Relaxed structures: Ti2Ir

Biaxial strain was applied to Ti2Ir in the (111) plane. Positive strain is tensile. The atoms and the rest of the lattice relaxed, so that the only stress is the imposed one.

Ti2Ir (Fd-3m), relaxed in r2SCAN (VASP):
{"group": "Fd-3m", "origin": 2, "cell": {"a": 11.641}, "sites": [["Ir", "32e", 0.0303, 0.0303, 0.2197], ["Ti", "16c", 0, 0, 0], ["Ti", "48f", 0.0609, 0.375, 0.875]]}

Ti2Ir (Fd-3m), -1.2% biaxial strain in the (111) plane, relaxed in r2SCAN (VASP):
{"group": "R-3m", "cell": {"a": 8.133, "c": 20.454}, "sites": [["Ir", "6c", 0, 0, 0.2211], ["Ir", "18h", 0.0828, 0.5414, 0.7597], ["Ti", "3a", 0, 0, 0], ["Ti", "9d", 0, 0.5, 0.5], ["Ti", "18h", 0.085, 0.5425, 0.3532], ["Ti", "18h", 0.0857, 0.5429, 0.1039]]}

Ti2Ir (Fd-3m), -1.2% biaxial strain in the (111) plane, relaxed in PBEsol (VASP):
{"group": "R-3m", "cell": {"a": 8.063, "c": 20.282}, "sites": [["Ir", "6c", 0, 0, 0.2802], ["Ir", "18h", 0.0851, 0.5426, 0.26], ["Ti", "3b", 0, 0, 0.5], ["Ti", "9e", 0, 0.5, 0], ["Ti", "18h", 0.0837, 0.5418, 0.8535], ["Ti", "18h", 0.0842, 0.5421, 0.6043]]}

Ti2Ir (Fd-3m), +1.2% biaxial strain in the (111) plane, relaxed in r2SCAN (VASP):
{"group": "R-3m", "cell": {"a": 8.33, "c": 19.873}, "sites": [["Ir", "6c", 0, 0, 0.2817], ["Ir", "18h", 0.0779, 0.5389, 0.2604], ["Ti", "3b", 0, 0, 0.5], ["Ti", "9e", 0, 0.5, 0], ["Ti", "18h", 0.0845, 0.5422, 0.6035], ["Ti", "18h", 0.0863, 0.5432, 0.854]]}

Ti2Ir (Fd-3m), +1.2% biaxial strain in the (111) plane, relaxed in PBEsol (VASP):
{"group": "R-3m", "cell": {"a": 8.258, "c": 19.701}, "sites": [["Ir", "6c", 0, 0, 0.2823], ["Ir", "18h", 0.0815, 0.5407, 0.2607], ["Ti", "3b", 0, 0, 0.5], ["Ti", "9e", 0, 0.5, 0], ["Ti", "18h", 0.0829, 0.5414, 0.6038], ["Ti", "18h", 0.0844, 0.5422, 0.8544]]}

Ti2Ir (Fd-3m), +2.4% biaxial strain in the (111) plane, relaxed in r2SCAN (VASP):
{"group": "R-3m", "cell": {"a": 8.429, "c": 19.587}, "sites": [["Ir", "6c", 0, 0, 0.2832], ["Ir", "18h", 0.0736, 0.5368, 0.2605], ["Ti", "3b", 0, 0, 0.5], ["Ti", "9e", 0, 0.5, 0], ["Ti", "18h", 0.083, 0.5415, 0.6034], ["Ti", "18h", 0.0875, 0.5438, 0.8544]]}

Ti2Ir (Fd-3m), +2.4% biaxial strain in the (111) plane, relaxed in PBEsol (VASP):
{"group": "R-3m", "cell": {"a": 8.356, "c": 19.425}, "sites": [["Ir", "6c", 0, 0, 0.2833], ["Ir", "18h", 0.0784, 0.5392, 0.261], ["Ti", "3b", 0, 0, 0.5], ["Ti", "9e", 0, 0.5, 0], ["Ti", "18h", 0.0814, 0.5407, 0.6037], ["Ti", "18h", 0.0854, 0.5427, 0.8546]]}

Ti2Ir (Fd-3m), +2.4% biaxial strain in the (111) plane, other dimensions held, relaxed in r2SCAN (VASP):
{"group": "R-3m", "cell": {"a": 8.429, "c": 20.163}, "sites": [["Ir", "6c", 0, 0, 0.2809], ["Ir", "18h", 0.0754, 0.5377, 0.2601], ["Ti", "3b", 0, 0, 0.5], ["Ti", "9e", 0, 0.5, 0], ["Ti", "18h", 0.0839, 0.5419, 0.6038], ["Ti", "18h", 0.0858, 0.5429, 0.854]]}

Ti2Ir (Fd-3m), +2.4% biaxial strain in the (111) plane, other dimensions held, relaxed in PBEsol (VASP):
{"group": "R-3m", "cell": {"a": 8.356, "c": 19.989}, "sites": [["Ir", "6c", 0, 0, 0.2818], ["Ir", "18h", 0.0794, 0.5397, 0.2605], ["Ti", "3b", 0, 0, 0.5], ["Ti", "9e", 0, 0.5, 0], ["Ti", "18h", 0.0822, 0.5411, 0.6041], ["Ti", "18h", 0.084, 0.542, 0.8544]]}
